Relaxed structures: Ti2NbTa2C5

One point defect at a time was put into Ti2NbTa2C5: Ti vacancy; Ta vacancy. The perfect cell has 40 atoms. Its lattice was held, and the atoms relaxed.

Ti2NbTa2C5 (R-3m), relaxed in r2SCAN+SOC:
{"group": "R-3m", "cell": {"a": 3.126, "c": 38.202}, "sites": [["C", "3b", 0, 0, 0.5], ["C", "6c", 0, 0, 0.1014], ["C", "6c", 0, 0, 0.2987], ["Nb", "3a", 0, 0, 0], ["Ta", "6c", 0, 0, 0.4015], ["Ti", "6c", 0, 0, 0.1986]]}

A neutral Ti vacancy in Ti2NbTa2C5 (R-3m), 40-atom cell, relaxed in r2SCAN:
{"group": "R3m", "cell": {"a": 6.253, "c": 38.207}, "sites": [["C", "3a", 0, 0, 0.102], ["C", "3a", 0, 0, 0.2989], ["C", "3a", 0, 0, 0.4995], ["C", "3a", 0, 0, 0.7015], ["C", "3a", 0, 0, 0.898], ["C", "9b", 0.0001, 0.5, 0.2987], ["C", "9b", 0.0021, 0.501, 0.701], ["C", "9b", 0.0077, 0.5039, 0.0999], ["C", "9b", 0.1672, 0.3344, 0.2324], ["C", "9b", 0.1726, 0.3451, 0.8346], ["Nb", "3a", 0, 0, 0.0001], ["Nb", "9b", 0.1669, 0.3339, 0.3332], ["Ta", "3a", 0, 0, 0.4014], ["Ta", "3a", 0, 0, 0.5979], ["Ta", "9b", 0.0004, 0.5002, 0.5983], ["Ta", "9b", 0.0057, 0.5028, 0.4033], ["Ti", "3a", 0, 0, 0.1986], ["Ti", "9b", 0.0024, 0.5012, 0.8018], ["Ti", "9b", 0.1702, 0.3403, 0.5303]]}

A neutral Ti vacancy in Ti2NbTa2C5 (R-3m), 40-atom cell, relaxed in PBEsol:
{"group": "R3m", "cell": {"a": 6.213, "c": 37.94}, "sites": [["C", "3a", 0, 0, 0.1023], ["C", "3a", 0, 0, 0.2986], ["C", "3a", 0, 0, 0.5004], ["C", "3a", 0, 0, 0.7011], ["C", "3a", 0, 0, 0.8978], ["C", "9b", 0.0007, 0.5004, 0.1015], ["C", "9b", 0.01, 0.505, 0.499], ["C", "9b", 0.1667, 0.3334, 0.0346], ["C", "9b", 0.1675, 0.3349, 0.6323], ["C", "9b", 0.1699, 0.3397, 0.2327], ["Nb", "3a", 0, 0, 0.9999], ["Nb", "9b", 0.0009, 0.5004, 0.0001], ["Ta", "3a", 0, 0, 0.4021], ["Ta", "3a", 0, 0, 0.5985], ["Ta", "9b", 0.1669, 0.3339, 0.7351], ["Ta", "9b", 0.1691, 0.3382, 0.93], ["Ti", "3a", 0, 0, 0.8014], ["Ti", "9b", 0.0059, 0.503, 0.8029], ["Ti", "9b", 0.1676, 0.3351, 0.5316]]}

A neutral Ti vacancy in Ti2NbTa2C5 (R-3m), 40-atom cell, relaxed in r2SCAN+SOC:
{"group": "R3m", "cell": {"a": 6.251, "c": 38.202}, "sites": [["C", "3a", 0, 0, 0.102], ["C", "3a", 0, 0, 0.2985], ["C", "3a", 0, 0, 0.5005], ["C", "3a", 0, 0, 0.7011], ["C", "3a", 0, 0, 0.8981], ["C", "9b", 0.001, 0.5005, 0.1009], ["C", "9b", 0.0118, 0.5059, 0.4987], ["C", "9b", 0.1667, 0.3334, 0.0346], ["C", "9b", 0.1677, 0.3354, 0.6323], ["C", "9b", 0.1705, 0.3411, 0.2334], ["Nb", "3a", 0, 0, 0.9999], ["Nb", "9b", 0.0008, 0.5004, 0.0002], ["Ta", "3a", 0, 0, 0.4021], ["Ta", "3a", 0, 0, 0.5986], ["Ta", "9b", 0.1669, 0.3338, 0.735], ["Ta", "9b", 0.1695, 0.339, 0.93], ["Ti", "3a", 0, 0, 0.8014], ["Ti", "9b", 0.007, 0.5035, 0.803], ["Ti", "9b", 0.1679, 0.3358, 0.5315]]}

A neutral Ta vacancy in Ti2NbTa2C5 (R-3m), 40-atom cell, relaxed in r2SCAN:
{"group": "R3m", "cell": {"a": 6.253, "c": 38.207}, "sites": [["C", "3a", 0, 0, 0.1011], ["C", "3a", 0, 0, 0.2993], ["C", "3a", 0, 0, 0.4994], ["C", "3a", 0, 0, 0.7016], ["C", "3a", 0, 0, 0.8988], ["C", "9b", 0, 0.5, 0.8986], ["C", "9b", 0.0012, 0.5006, 0.299], ["C", "9b", 0.0071, 0.5036, 0.7], ["C", "9b", 0.1671, 0.3343, 0.8336], ["C", "9b", 0.1717, 0.3435, 0.4354], ["Nb", "3a", 0, 0, 0.9984], ["Nb", "9b", 0.0061, 0.503, 0.0017], ["Ta", "3a", 0, 0, 0.5994], ["Ta", "9b", 0.0029, 0.5014, 0.4021], ["Ta", "9b", 0.167, 0.3339, 0.9317], ["Ti", "3a", 0, 0, 0.1979], ["Ti", "3a", 0, 0, 0.8018], ["Ti", "9b", 0.0013, 0.5006, 0.1983], ["Ti", "9b", 0.1697, 0.3394, 0.133]]}

A neutral Ta vacancy in Ti2NbTa2C5 (R-3m), 40-atom cell, relaxed in PBEsol:
{"group": "R3m", "cell": {"a": 6.213, "c": 37.94}, "sites": [["C", "3a", 0, 0, 0.0005], ["C", "3a", 0, 0, 0.2006], ["C", "3a", 0, 0, 0.3985], ["C", "3a", 0, 0, 0.6015], ["C", "3a", 0, 0, 0.7985], ["C", "9b", 0, 0.5, 0.6017], ["C", "9b", 0.0008, 0.5004, 0.9999], ["C", "9b", 0.008, 0.504, 0.3979], ["C", "9b", 0.1671, 0.3343, 0.5342], ["C", "9b", 0.1693, 0.3385, 0.133], ["Nb", "3a", 0, 0, 0.5014], ["Nb", "9b", 0.1692, 0.3383, 0.8318], ["Ta", "3a", 0, 0, 0.9008], ["Ta", "9b", 0.0004, 0.5002, 0.9017], ["Ta", "9b", 0.1679, 0.3357, 0.4312], ["Ti", "3a", 0, 0, 0.3019], ["Ti", "3a", 0, 0, 0.6981], ["Ti", "9b", 0.0052, 0.5026, 0.7001], ["Ti", "9b", 0.1673, 0.3347, 0.635]]}

A neutral Ta vacancy in Ti2NbTa2C5 (R-3m), 40-atom cell, relaxed in r2SCAN+SOC:
{"group": "R3m", "cell": {"a": 6.251, "c": 38.202}, "sites": [["C", "3a", 0, 0, 0.0006], ["C", "3a", 0, 0, 0.2007], ["C", "3a", 0, 0, 0.3989], ["C", "3a", 0, 0, 0.6012], ["C", "3a", 0, 0, 0.7984], ["C", "9b", 0.001, 0.5005, 0.9997], ["C", "9b", 0.0101, 0.5051, 0.398], ["C", "9b", 0.1667, 0.3334, 0.9347], ["C", "9b", 0.1673, 0.3346, 0.5343], ["C", "9b", 0.1702, 0.3404, 0.1333], ["Nb", "3a", 0, 0, 0.5016], ["Nb", "9b", 0.1697, 0.3395, 0.8316], ["Ta", "3a", 0, 0, 0.9006], ["Ta", "9b", 0.0006, 0.5003, 0.9017], ["Ta", "9b", 0.1681, 0.3362, 0.4312], ["Ti", "3a", 0, 0, 0.3021], ["Ti", "3a", 0, 0, 0.6982], ["Ti", "9b", 0.0061, 0.503, 0.7003], ["Ti", "9b", 0.1673, 0.3346, 0.635]]}
